Orthorhombic Pt3Co2Ni from first principles

This crystal was built from Fe3Co2Ni (Cmmm; itself made from CoFe by substitution) by replacing Fe by Pt.

PBEsol: plane-wave DFT (VASP), gave the structure
PET-OMat-S: machine-learned potential, relaxed for itself

Computing times, on virtual CPUs of a shared server
Method | k-points | One run
PBEsol (VASP) | 10×10×12 | 3.4 min on 6 CPUs
PET-OMat-S | n/a | under 1 s on 1 CPU
One run is the wall time to compute the 6-atom cell from scratch, at fixed geometry with those k-points, plus any analysis of its bands, orbitals and charges, which differs between methods.

The density of states is a broadened average over interpolated bands, and can be 20% or more from the value at the Fermi level itself. Bulk Pt3Co2Ni was computed with parallel spins. At its relaxed geometry under PBEsol, one antiparallel start ends about 90 meV per magnetic atom higher, and no other order was tried.

{"space_group": "Cmmm (No. 65)", "abc_angstrom": [3.765, 11.334, 3.627], "angles": [90, 90, 90], "sites": [["Pt", "2a", 0, 0, 0], ["Pt", "4i", 0, 0.3334, 0], ["Co", "4j", 0, 0.1707, 0.5], ["Ni", "2c", 0, 0.5, 0.5]]}

Property | PBEsol | PET-OMat-S
Formation energy (eV/atom) | −0.086 | −0.099
Spin moment per atom (μB) | 0.93 | n/a
Volume per atom (Å³) | 12.90 | 13.41
Bulk modulus (GPa) | n/a | 176
Density of states at E_F (states/eV per atom) | 1.09 | n/a

It has no band gap in PBEsol, and the states at the Fermi level are mainly Co d and Pt d. The force field EAM disagrees on the bulk modulus, giving 228 GPa.

At 0 K, PET-OMat-S finds no imaginary vibration in a supercell of 48 atoms.